Relaxed structures: Mo6PtAl

Biaxial strain was applied to Mo6PtAl in the (110) plane. Positive strain is tensile. The atoms and the rest of the lattice relaxed, so that the only stress is the imposed one.

Mo6PtAl (Pm-3), -1.6% biaxial strain in the (110) plane, relaxed in PBEsol (VASP):
{"group": "P2/m", "cell": {"a": 4.939, "b": 4.864, "c": 4.939, "beta": 91.73}, "sites": [["Al", "1h", 0.5, 0.5, 0.5], ["Mo", "2k", 0, 0.2543, 0.5], ["Mo", "2m", 0.497, 0, 0.7464], ["Mo", "2n", 0.2545, 0.5, 0.9989], ["Pt", "1a", 0, 0, 0]]}

Mo6PtAl (Pm-3), -0.8% biaxial strain in the (110) plane, relaxed in PBEsol (VASP):
{"group": "P2/m", "cell": {"a": 4.94, "b": 4.903, "c": 4.94, "beta": 90.85}, "sites": [["Al", "1h", 0.5, 0.5, 0.5], ["Mo", "2j", 0.5, 0.2542, 0], ["Mo", "2m", 0.2539, 0, 0.5013], ["Mo", "2n", 0.0006, 0.5, 0.7457], ["Pt", "1a", 0, 0, 0]]}

Mo6PtAl (Pm-3), +0.8% biaxial strain in the (110) plane, relaxed in PBEsol (VASP):
{"group": "P2/m", "cell": {"a": 4.946, "b": 4.982, "c": 4.946, "beta": 90.84}, "sites": [["Al", "1h", 0.5, 0.5, 0.5], ["Mo", "2k", 0, 0.254, 0.5], ["Mo", "2m", 0.4986, 0, 0.7457], ["Mo", "2n", 0.2539, 0.5, 0.9993], ["Pt", "1a", 0, 0, 0]]}

Mo6PtAl (Pm-3), +1.6% biaxial strain in the (110) plane, relaxed in PBEsol (VASP):
{"group": "P2/m", "cell": {"a": 4.95, "b": 5.022, "c": 4.951, "beta": 91.67}, "sites": [["Al", "1h", 0.5, 0.5, 0.5], ["Mo", "2k", 0, 0.2538, 0.5], ["Mo", "2m", 0.4971, 0, 0.7454], ["Mo", "2n", 0.2537, 0.5, 0.9986], ["Pt", "1a", 0, 0, 0]]}

Mo6PtAl (Pm-3), +1.6% biaxial strain in the (110) plane, other dimensions held, relaxed in PBEsol (VASP):
{"group": "P2/m", "cell": {"a": 4.983, "b": 5.022, "c": 4.983, "beta": 90.91}, "sites": [["Al", "1h", 0.5, 0.5, 0.5], ["Mo", "2j", 0.5, 0.2539, 0], ["Mo", "2m", 0.2544, 0, 0.5015], ["Mo", "2n", 0.0008, 0.5, 0.7461], ["Pt", "1a", 0, 0, 0]]}
